Relaxed structures: W2N3

In W2N3, one W atom in 12 (site 1 of 3) was replaced by Mn, Mo or Sn. All runs used one cell of 30 atoms, in which the atoms and the lattice relaxed.

W2N3 (Cm), relaxed in r2SCAN:
{"group": "Cm", "cell": {"a": 4.992, "b": 8.592, "c": 5.341, "beta": 108.33}, "sites": [["N", "2a", 0.2262, 0, 0.7318], ["N", "2a", 0.4164, 0, 0.2342], ["N", "4b", 0.245, 0.3419, 0.734], ["N", "4b", 0.4008, 0.3335, 0.2368], ["W", "2a", 0.3143, 0.5, 0.4626], ["W", "2a", 0.4998, 0.5, 0.9999], ["W", "4b", 0.4848, 0.1685, 0.9754]]}

W2N3 (Cm), relaxed in PBEsol:
{"group": "Cm", "cell": {"a": 4.978, "b": 8.566, "c": 5.315, "beta": 108.34}, "sites": [["N", "2a", 0.2265, 0, 0.7314], ["N", "2a", 0.4143, 0, 0.2348], ["N", "4b", 0.2446, 0.3417, 0.7335], ["N", "4b", 0.4022, 0.332, 0.2371], ["W", "2a", 0.3142, 0.5, 0.4612], ["W", "2a", 0.4994, 0.5, 0.0003], ["W", "4b", 0.485, 0.1684, 0.9759]]}

W2N3 (Cm), relaxed in r2SCAN+rVV10:
{"group": "Cm", "cell": {"a": 4.981, "b": 8.573, "c": 5.326, "beta": 108.34}, "sites": [["N", "2a", 0.2266, 0, 0.731], ["N", "2a", 0.4157, 0, 0.2351], ["N", "4b", 0.2444, 0.3416, 0.7331], ["N", "4b", 0.4017, 0.3329, 0.2377], ["W", "2a", 0.3143, 0.5, 0.4625], ["W", "2a", 0.4997, 0.5, 0], ["W", "4b", 0.4848, 0.1684, 0.9753]]}

Mn substituting for W (site 1 of 3) in W2N3 (Cm), 1 in 12, relaxed in r2SCAN:
30
Lattice="0.8149 -4.2773 5.0512 0.8149 4.2773 5.0512 -6.6234 0 5.0425" pbc="T T T"
W -1.635 0 2.298
N -2.483 -1.361 3.7
N -0.078 0 3.697
N -2.483 1.361 3.7
W 0.774 -1.46 4.931
W 0.774 1.46 4.931
W -1.666 0 5.046
N -0.022 -2.899 6.203
N -4.984 0 6.194
N 0.004 0 6.246
N -0.022 2.899 6.203
N -2.552 -1.427 6.251
N -2.552 1.427 6.251
W -3.389 0 7.385
N -4.169 -1.365 8.75
N -1.758 0 8.743
N -4.169 1.365 8.75
N 0.816 -1.316 8.798
N 0.816 1.316 8.798
W -3.377 -2.851 9.971
W -0.891 -1.446 9.973
W -0.891 1.446 9.973
W -3.377 2.851 9.971
W -3.339 0 10.101
N -4.225 -1.438 11.303
N -1.648 0 11.275
N -4.225 1.438 11.303
W -5.02 0 12.467
N -3.453 0 13.816
Mn -4.971 0 15.12

Mn substituting for W (site 1 of 3) in W2N3 (Cm), 1 in 12, relaxed in PBEsol:
30
Lattice="0.8124 -4.2651 5.029 0.8124 4.2651 5.029 -6.6011 0 5.0201" pbc="T T T"
W -1.633 0 2.289
N -0.075 0 3.678
W 0.775 -1.454 4.912
W 0.775 1.454 4.912
W -1.662 0 5.025
N -0.014 -2.882 6.174
N -2.537 -1.436 6.224
N -4.987 0 6.165
N -0.006 0 6.22
N -2.537 1.436 6.224
N -0.014 2.882 6.174
W -3.376 0 7.344
N -1.663 -2.906 8.709
N -4.155 -1.362 8.708
N -1.752 0 8.701
N -4.155 1.362 8.708
N -1.663 2.906 8.709
N 0.815 -1.314 8.758
N 0.815 1.314 8.758
W -3.366 -2.841 9.931
W -0.884 -1.437 9.934
W -0.884 1.437 9.934
W -3.366 2.841 9.931
W -3.33 0 10.059
N -1.653 0 11.232
N -4.202 -1.447 11.255
N -4.202 1.447 11.255
W -4.998 0 12.405
N -3.445 0 13.757
Mn -4.967 0 15.054

Mn substituting for W (site 1 of 3) in W2N3 (Cm), 1 in 12, relaxed in r2SCAN+rVV10:
30
Lattice="0.8134 -4.2684 5.0365 0.8134 4.2684 5.0365 -6.6087 0 5.0274" pbc="T T T"
W -1.631 0 2.292
N -0.074 0 3.682
W 0.773 -1.456 4.917
W 0.773 1.456 4.917
W -1.663 0 5.032
N -0.019 -2.888 6.189
N -2.544 -1.429 6.236
N -4.98 0 6.179
N 0 0 6.232
N -2.544 1.429 6.236
N -0.019 2.888 6.189
W -3.381 0 7.362
N -1.666 -2.908 8.721
N -4.161 -1.365 8.719
N -1.751 0 8.712
N -4.161 1.365 8.719
N -1.666 2.908 8.721
N 0.813 -1.317 8.768
N 0.813 1.317 8.768
W -3.369 -2.845 9.942
W -0.888 -1.442 9.944
W -0.888 1.442 9.944
W -3.369 2.845 9.942
W -3.331 0 10.072
N -1.648 0 11.248
N -4.212 -1.44 11.274
N -4.212 1.44 11.274
W -5.007 0 12.43
N -3.442 0 13.772
Mn -4.962 0 15.077

Mo substituting for W (site 1 of 3) in W2N3 (Cm), 1 in 12, relaxed in r2SCAN:
30
Lattice="0.8165 -4.2941 5.066 0.8165 4.2941 5.066 -6.669 0 5.0625" pbc="T T T"
W -1.696 0 2.334
N -2.504 -1.358 3.718
N -0.098 0 3.705
N -2.504 1.358 3.718
W 0.779 -1.449 4.941
W 0.779 1.449 4.941
W -1.679 0 5.064
N -4.976 0 6.249
N -0.079 -2.859 6.266
N -2.571 -1.43 6.264
N 0.008 0 6.254
N -2.571 1.43 6.264
N -0.079 2.859 6.266
W -3.382 0 7.41
N -4.184 -1.359 8.783
N 0.801 -1.364 8.782
N -1.776 0 8.773
N -4.184 1.359 8.783
N 0.801 1.364 8.782
W -3.392 -2.851 10.005
W -0.895 -1.45 10.005
W -0.895 1.45 10.005
W -3.392 2.851 10.005
W -3.359 0 10.132
Mo 1.629 0 10.129
N -4.253 -1.431 11.33
N -1.669 0 11.316
N -4.253 1.431 11.33
W -5.058 0 12.482
N -3.451 0 13.833

Mo substituting for W (site 1 of 3) in W2N3 (Cm), 1 in 12, relaxed in PBEsol:
30
Lattice="0.8157 -4.2811 5.0414 0.8157 4.2811 5.0414 -6.6481 0 5.0357" pbc="T T T"
W -1.689 0 2.316
N -2.497 -1.356 3.696
N -0.094 0 3.685
N -2.497 1.356 3.696
W 0.779 -1.443 4.921
W 0.779 1.443 4.921
W -1.675 0 5.041
N -0.07 -2.839 6.235
N -2.556 -1.439 6.234
N -4.974 0 6.218
N -0.002 0 6.227
N -2.556 1.439 6.234
N -0.07 2.839 6.235
W -3.369 0 7.365
N -4.171 -1.357 8.736
N 0.802 -1.36 8.738
N -1.766 0 8.727
N -4.171 1.357 8.736
N 0.802 1.36 8.738
W -3.38 -2.843 9.958
W -0.889 -1.443 9.959
W -0.889 1.443 9.959
W -3.38 2.843 9.958
W -3.349 0 10.083
Mo 1.625 0 10.082
N -4.231 -1.44 11.275
N -1.672 0 11.263
N -4.231 1.44 11.275
W -5.038 0 12.412
N -3.437 0 13.763

Mo substituting for W (site 1 of 3) in W2N3 (Cm), 1 in 12, relaxed in r2SCAN+rVV10:
30
Lattice="0.8155 -4.2848 5.0514 0.8155 4.2848 5.0514 -6.6542 0 5.0469" pbc="T T T"
W -1.692 0 2.326
N -2.5 -1.358 3.702
N -0.094 0 3.691
N -2.5 1.358 3.702
W 0.778 -1.445 4.927
W 0.778 1.445 4.927
W -1.675 0 5.05
N -2.563 -1.432 6.25
N -4.97 0 6.234
N 0.004 0 6.24
N -2.563 1.432 6.25
N -0.076 -2.847 6.252
N -0.076 2.847 6.252
W -3.373 0 7.387
N -1.767 0 8.743
N -4.176 -1.359 8.753
N 0.799 -1.364 8.752
N -4.176 1.359 8.753
N 0.799 1.364 8.752
W -3.384 -2.845 9.975
W -0.892 -1.446 9.976
W -0.892 1.446 9.976
W -3.384 2.845 9.975
W -3.351 0 10.102
Mo 1.626 0 10.1
N -4.24 -1.434 11.301
N -1.669 0 11.287
N -4.24 1.434 11.301
W -5.045 0 12.444
N -3.439 0 13.788

Sn substituting for W (site 1 of 3) in W2N3 (Cm), 1 in 12, relaxed in r2SCAN:
30
Lattice="0.8341 -4.3292 5.0648 0.8341 4.3292 5.0648 -6.7542 0 5.0522" pbc="T T T"
W -1.767 0 2.288
N -2.55 -1.359 3.72
N -0.103 0 3.69
N -2.55 1.359 3.72
W 0.793 -1.449 4.922
W 0.793 1.449 4.922
W -1.687 0 5.043
Sn -6.667 0 5.167
N -2.587 -1.434 6.247
N 0.03 0 6.218
N -2.587 1.434 6.247
N -0.172 -2.841 6.312
N -4.928 0 6.296
N -0.172 2.841 6.312
W -3.351 0 7.403
N -4.211 -1.358 8.782
N 0.78 -1.382 8.797
N -1.762 0 8.781
N -4.211 1.358 8.782
N 0.78 1.382 8.797
W -3.414 -2.846 9.993
W -0.919 -1.516 9.972
W -0.919 1.516 9.972
W -3.414 2.846 9.993
W -3.385 0 10.122
N -4.298 -1.443 11.315
N -1.684 0 11.277
N -4.298 1.443 11.315
W -5.098 0 12.428
N -3.467 0 13.782

Sn substituting for W (site 1 of 3) in W2N3 (Cm), 1 in 12, relaxed in PBEsol:
30
Lattice="0.8381 -4.3079 5.0363 0.8381 4.3079 5.0363 -6.7453 0 5.017" pbc="T T T"
W -1.769 0 2.27
N -2.54 -1.356 3.691
N -0.095 0 3.668
N -2.54 1.356 3.691
W 0.794 -1.442 4.893
W 0.794 1.442 4.893
W -1.683 0 5.015
Sn -6.663 0 5.136
N -2.57 -1.443 6.211
N 0.02 0 6.186
N -2.57 1.443 6.211
N -0.161 -2.805 6.279
N -4.921 0 6.253
N -0.161 2.805 6.279
W -3.334 0 7.35
N -4.201 -1.355 8.727
N 0.797 -1.382 8.732
N -1.76 0 8.727
N -4.201 1.355 8.727
N 0.797 1.382 8.732
W -3.394 -2.839 9.931
W -0.911 -1.488 9.923
W -0.911 1.488 9.923
W -3.394 2.839 9.931
W -3.383 0 10.068
N -4.287 -1.454 11.245
N -1.702 0 11.227
N -4.287 1.454 11.245
W -5.099 0 12.351
N -3.434 0 13.702

Sn substituting for W (site 1 of 3) in W2N3 (Cm), 1 in 12, relaxed in r2SCAN+rVV10:
30
Lattice="0.8348 -4.3174 5.0488 0.8348 4.3174 5.0488 -6.7402 0 5.0331" pbc="T T T"
W -1.764 0 2.281
N -2.544 -1.359 3.702
N -0.097 0 3.673
N -2.544 1.359 3.702
W 0.794 -1.445 4.904
W 0.794 1.445 4.904
W -1.683 0 5.026
Sn -6.654 0 5.15
N -2.576 -1.437 6.231
N 0.026 0 6.203
N -2.576 1.437 6.231
N -0.165 -2.827 6.294
N -4.921 0 6.279
N -0.165 2.827 6.294
W -3.341 0 7.376
N -4.201 -1.358 8.748
N -1.753 0 8.748
N -4.201 1.358 8.748
N 0.785 -1.38 8.76
N 0.785 1.38 8.76
W -0.914 -1.506 9.941
W -0.914 1.506 9.941
W -3.402 -2.84 9.959
W -3.402 2.84 9.959
W -3.378 0 10.09
N -1.686 0 11.249
N -4.286 -1.446 11.28
N -4.286 1.446 11.28
W -5.091 0 12.388
N -3.448 0 13.736
